Relaxed structures: Ag2Al2S3Se

In Ag2Al2S3Se, one S atom in 12 (site 1 of 2) was replaced by P, Cl or Sb. All runs used one cell of 32 atoms, in which the atoms and the lattice relaxed.

Ag2Al2S3Se (C2), relaxed in r2SCAN:
{"group": "C2", "cell": {"a": 11.925, "b": 5.748, "c": 5.849, "beta": 118.54}, "sites": [["Ag", "4c", 0.1342, 0.0013, 0.8713], ["Al", "4c", 0.1269, 0.5191, 0.382], ["S", "2b", 0, 0.7214, 0.5], ["S", "4c", 0.2491, 0.7684, 0.2974], ["Se", "2a", 0, 0.297, 0]]}

Ag2Al2S3Se (C2), relaxed in r2SCAN+rVV10:
{"group": "C2", "cell": {"a": 11.873, "b": 5.722, "c": 5.832, "beta": 118.62}, "sites": [["Ag", "4c", 0.1349, 0.0015, 0.8707], ["Al", "4c", 0.1267, 0.5189, 0.3815], ["S", "2b", 0, 0.7225, 0.5], ["S", "4c", 0.2487, 0.769, 0.296], ["Se", "2a", 0, 0.2946, 0]]}

P substituting for S (site 1 of 2) in Ag2Al2S3Se (C2), 1 in 12, spin-polarized, relaxed in r2SCAN:
32
Lattice="2.7882 5.7679 -5.1017 2.7882 -5.7679 -5.1017 -12.0386 0 0.0676" pbc="T T T"
Ag 3.659 0.017 -9.521
S -4.329 -1.365 -8.652
S 1.783 1.528 -8.687
Al 0.068 0.11 -8.207
S 4.182 -1.64 -7.652
P -1.837 1.295 -7.619
Al 2.33 -2.795 -7.062
Al -3.742 0.11 -7.031
Al 2.335 2.984 -7.049
S 0.655 -1.365 -6.586
S -5.457 1.528 -6.551
Ag -1.293 2.922 -5.887
Ag -1.256 -2.844 -5.74
Ag -7.333 0.017 -5.716
Se -3.245 -1.184 -5.075
Se 2.751 1.69 -5.086
Se -3.217 4.584 -5.061
Se -9.213 -4.078 -5.05
Ag 0.775 0.012 -4.407
Ag -5.206 2.924 -4.396
Ag -5.169 -2.846 -4.249
S -1.097 1.574 -3.642
S -7.123 -1.313 -3.527
Al -8.797 -2.784 -3.086
Al -2.774 0.121 -3.144
Al -8.793 2.973 -3.074
S 1.394 -1.624 -2.551
S -4.625 1.269 -2.517
Al -6.477 0.121 -1.89
S -2.128 -1.313 -1.508
S -8.153 1.574 -1.392
Ag -10.025 0.012 -0.627

P substituting for S (site 1 of 2) in Ag2Al2S3Se (C2), 1 in 12, spin-polarized, relaxed in PBEsol:
32
Lattice="2.7357 5.6429 -5.0218 2.7357 -5.6429 -5.0218 -12.0972 0 -0.0894" pbc="T T T"
Ag 3.544 -0.009 -9.402
S -4.432 -1.326 -8.66
S 1.707 1.495 -8.636
Al -0.058 0.143 -8.134
P -1.945 1.364 -7.577
S 4.104 -1.564 -7.533
Al 2.248 -2.732 -6.957
Al -3.832 0.143 -7.021
Al 2.263 2.918 -6.965
S 0.542 -1.326 -6.495
S -5.597 1.495 -6.519
Ag -7.434 -0.009 -5.752
Ag -1.344 2.861 -5.789
Ag -1.325 -2.793 -5.712
Se -9.329 -4.037 -5.117
Se -3.318 -1.202 -5.087
Se 2.703 1.606 -5.016
Se -3.308 4.441 -5.046
Ag 0.718 0.001 -4.369
Ag -5.301 2.85 -4.421
Ag -5.282 -2.782 -4.344
S -7.18 -1.293 -3.619
S -1.116 1.528 -3.637
Al -8.889 -2.725 -3.168
Al -2.833 0.112 -3.159
Al -8.874 2.911 -3.176
S -4.681 1.283 -2.556
S 1.368 -1.533 -2.511
Al -6.529 0.112 -1.953
S -2.182 -1.293 -1.492
S -8.245 1.528 -1.475
Ag -10.08 0.001 -0.742

P substituting for S (site 1 of 2) in Ag2Al2S3Se (C2), 1 in 12, spin-polarized, relaxed in r2SCAN+rVV10:
32
Lattice="2.7834 5.748 -5.0786 2.7834 -5.748 -5.0786 -11.9914 0 0.0817" pbc="T T T"
Ag 3.65 0.022 -9.466
S 1.783 1.526 -8.654
S -4.307 -1.358 -8.614
Al 0.08 0.106 -8.166
S 4.175 -1.635 -7.618
P -1.821 1.285 -7.577
Al 2.329 -2.789 -7.029
Al -3.721 0.106 -6.988
Al 2.334 2.97 -7.012
S 0.665 -1.358 -6.54
S -5.424 1.526 -6.5
Ag -1.27 2.925 -5.873
Ag -1.236 -2.829 -5.718
Ag -7.292 0.022 -5.688
Se 2.742 1.666 -5.06
Se -9.167 -4.082 -5.016
Se -3.227 -1.196 -5.045
Se -3.197 4.552 -5.03
Ag 0.763 0.014 -4.37
Ag -5.189 2.919 -4.358
Ag -5.154 -2.823 -4.202
S -1.096 1.578 -3.64
S -7.098 -1.301 -3.507
Al -8.759 -2.778 -3.064
Al -2.758 0.121 -3.129
Al -8.754 2.959 -3.047
S 1.392 -1.621 -2.539
S -4.604 1.266 -2.498
Al -6.45 0.121 -1.868
S -2.11 -1.301 -1.489
S -8.112 1.578 -1.357
Ag -9.971 0.014 -0.627

Cl substituting for S (site 1 of 2) in Ag2Al2S3Se (C2), 1 in 12, relaxed in r2SCAN:
32
Lattice="2.7819 5.7985 -5.2316 2.7819 -5.7985 -5.2316 -11.9258 0 0.1096" pbc="T T T"
Ag 3.572 0.007 -9.778
S -4.212 -1.371 -8.876
S 1.697 1.541 -8.848
Al 0.148 -0.026 -8.444
S 4.173 -1.61 -7.847
Cl -1.79 1.129 -7.793
Al 2.338 -2.791 -7.218
Al 2.338 2.972 -7.202
Al -3.728 -0.026 -7.141
S 0.632 -1.371 -6.709
S -5.278 1.541 -6.738
Ag -1.138 -3.062 -5.886
Ag -7.152 0.007 -5.807
Se 2.771 -4.094 -5.241
Ag -5.384 -2.239 -5.179
Se -2.992 -1.189 -5.215
Ag -0.978 3.56 -5.174
Se -9.133 1.705 -5.113
Se -3.37 4.609 -5.138
Ag 0.848 -0.023 -4.498
Ag -5.224 2.737 -4.467
S -1.006 1.544 -3.63
S -7.035 -1.358 -3.544
Al -8.7 -2.826 -3.152
Al -2.691 0.088 -3.21
Al -8.7 3.007 -3.136
S 1.391 -1.675 -2.616
S -4.572 1.189 -2.561
Al -6.453 0.088 -1.912
S -2.109 -1.358 -1.578
S -8.138 1.544 -1.492
Ag -9.992 -0.023 -0.624

Cl substituting for S (site 1 of 2) in Ag2Al2S3Se (C2), 1 in 12, relaxed in PBEsol:
32
Lattice="2.7185 5.716 -5.1233 2.7185 -5.716 -5.1233 -11.9589 0 -0.0547" pbc="T T T"
Ag 3.467 0.062 -9.58
S -4.311 -1.369 -8.891
S 1.586 1.514 -8.718
Al 0.04 -0.085 -8.335
S 4.078 -1.521 -7.685
Cl -1.902 1.084 -7.712
Al 2.238 -2.733 -7.108
Al -3.844 -0.085 -7.09
Al 2.236 2.934 -7.057
S -5.389 1.514 -6.707
S 0.507 -1.369 -6.533
Ag -1.209 -3.069 -5.825
Ag -7.271 0.062 -5.844
Ag -5.462 -2.091 -5.331
Se 2.728 -4.069 -5.152
Se -3.047 -1.241 -5.17
Se -9.249 1.647 -5.15
Se -3.475 4.475 -5.131
Ag -1.06 3.625 -4.97
Ag -5.313 2.647 -4.476
Ag 0.783 -0.034 -4.409
S -7.089 -1.32 -3.661
S -1.03 1.515 -3.637
Al -8.758 -2.782 -3.244
Al -2.731 0.079 -3.195
Al -8.76 2.983 -3.193
S 1.359 -1.622 -2.562
S -4.62 1.199 -2.589
Al -6.509 0.079 -1.983
S -2.152 -1.32 -1.517
S -8.211 1.515 -1.542
Ag -10.023 -0.034 -0.769

Cl substituting for S (site 1 of 2) in Ag2Al2S3Se (C2), 1 in 12, relaxed in r2SCAN+rVV10:
32
Lattice="2.7764 5.7689 -5.2131 2.7764 -5.7689 -5.2131 -11.8677 0 0.1277" pbc="T T T"
Ag 3.559 0.01 -9.75
S -4.175 -1.355 -8.841
S 1.702 1.532 -8.814
Al 0.147 -0.021 -8.407
S 4.165 -1.584 -7.82
Cl -1.769 1.163 -7.756
Al 2.337 -2.768 -7.196
Al 2.34 2.952 -7.167
Al -3.686 -0.021 -7.105
S 0.637 -1.355 -6.67
S -5.24 1.532 -6.698
Ag -1.087 -3.074 -5.867
Ag -7.097 0.01 -5.762
Se 2.763 -4.084 -5.232
Se -2.936 -1.199 -5.198
Ag -0.993 3.544 -5.177
Ag -5.322 -2.225 -5.121
Se -9.078 1.685 -5.067
Se -3.379 4.57 -5.1
Ag 0.843 -0.017 -4.472
Ag -5.228 2.695 -4.431
S -0.999 1.545 -3.629
S -6.992 -1.354 -3.523
Al -2.668 0.082 -3.2
Al -8.655 -2.816 -3.131
Al -8.652 3.001 -3.103
S 1.388 -1.664 -2.607
S -4.546 1.173 -2.543
Al -6.424 0.082 -1.886
S -2.099 -1.354 -1.563
S -8.092 1.545 -1.456
Ag -9.934 -0.017 -0.614

Sb substituting for S (site 1 of 2) in Ag2Al2S3Se (C2), 1 in 12, spin-polarized, relaxed in r2SCAN:
32
Lattice="2.8449 5.7589 -5.1586 2.8449 -5.7589 -5.1586 -12.1978 0 0.1166" pbc="T T T"
Ag 3.795 -0.053 -9.626
S 1.935 1.502 -8.826
S -4.4 -1.401 -8.686
Al 0.214 0.095 -8.31
S 4.267 -1.703 -7.738
Sb -1.832 1.551 -7.68
Al 2.429 2.955 -7.16
Al 2.418 -2.846 -7.09
Al -3.877 0.095 -7.05
S 0.737 -1.401 -6.673
S -5.598 1.502 -6.533
Ag -1.228 -2.823 -5.812
Ag -7.458 -0.053 -5.734
Ag -1.092 3.165 -5.605
Se 2.771 1.654 -5.187
Se -3.239 -1.186 -5.119
Se -3.269 4.572 -5.082
Se -9.279 -4.105 -5.014
Ag -5.416 -2.594 -4.595
Ag 0.779 -0.028 -4.487
Ag -5.28 2.936 -4.388
S -1.071 1.525 -3.612
S -7.294 -1.296 -3.491
Al -2.805 0.113 -3.167
Al -8.926 2.913 -3.111
Al -8.937 -2.804 -3.04
S 1.422 -1.621 -2.579
S -4.676 1.237 -2.521
Al -6.548 0.113 -1.875
S -2.059 -1.296 -1.551
S -8.282 1.525 -1.43
Ag -10.131 -0.028 -0.555

Sb substituting for S (site 1 of 2) in Ag2Al2S3Se (C2), 1 in 12, spin-polarized, relaxed in PBEsol (doubtful):
32
Lattice="2.7701 5.6353 -5.0524 2.7701 -5.6353 -5.0524 -12.2706 0 -0.1029" pbc="T T T"
Ag 3.632 -0.08 -9.464
S -4.554 -1.379 -8.715
S 1.817 1.477 -8.738
Al 0.075 0.113 -8.189
S 4.155 -1.619 -7.579
Sb -1.98 1.576 -7.63
Al -4.035 0.113 -7.071
Al 2.312 -2.79 -6.956
Al 2.316 2.898 -7.04
S 0.593 -1.379 -6.546
S -5.778 1.477 -6.522
Ag -1.333 -2.793 -5.774
Ag -7.592 -0.08 -5.796
Ag -1.261 3.105 -5.545
Se -3.318 -1.179 -5.151
Se -9.429 -4.067 -5.116
Se 2.698 1.569 -5.092
Se -3.413 4.456 -5.057
Ag -5.469 -2.53 -4.663
Ag 0.71 -0.039 -4.422
Ag -5.397 2.842 -4.434
S -7.358 -1.274 -3.613
S -1.099 1.492 -3.614
Al -9.042 2.845 -3.252
Al -9.046 -2.737 -3.168
Al -2.871 0.119 -3.187
S -4.75 1.258 -2.578
S 1.385 -1.532 -2.526
Al -6.63 0.119 -1.969
S -2.143 -1.274 -1.543
S -8.402 1.492 -1.541
Ag -10.21 -0.039 -0.734

Sb substituting for S (site 1 of 2) in Ag2Al2S3Se (C2), 1 in 12, spin-polarized, relaxed in r2SCAN+rVV10:
32
Lattice="2.8413 5.7274 -5.1438 2.8413 -5.7274 -5.1438 -12.1487 0 0.1348" pbc="T T T"
Ag 3.784 -0.061 -9.593
S 1.941 1.491 -8.807
S -4.369 -1.391 -8.653
Al 0.217 0.098 -8.279
S 4.262 -1.696 -7.716
Sb -1.812 1.57 -7.648
Al 2.419 -2.836 -7.064
Al 2.433 2.932 -7.138
Al -3.842 0.098 -7.018
S 0.744 -1.391 -6.643
S -5.565 1.491 -6.489
Ag -1.204 -2.807 -5.794
Ag -7.409 -0.061 -5.704
Ag -1.054 3.171 -5.573
Se 2.766 1.626 -5.173
Se -3.215 -1.196 -5.1
Se -3.251 4.532 -5.053
Se -9.232 -4.102 -4.98
Ag -5.412 -2.556 -4.579
Ag 0.766 -0.031 -4.468
Ag -5.262 2.921 -4.359
S -1.064 1.521 -3.609
S -7.271 -1.281 -3.466
Al -2.791 0.113 -3.16
Al -8.885 2.891 -3.089
Al -8.899 -2.795 -3.014
S 1.421 -1.609 -2.572
S -4.654 1.233 -2.504
Al -6.516 0.113 -1.849
S -2.036 -1.281 -1.543
S -8.243 1.521 -1.4
Ag -10.073 -0.031 -0.541
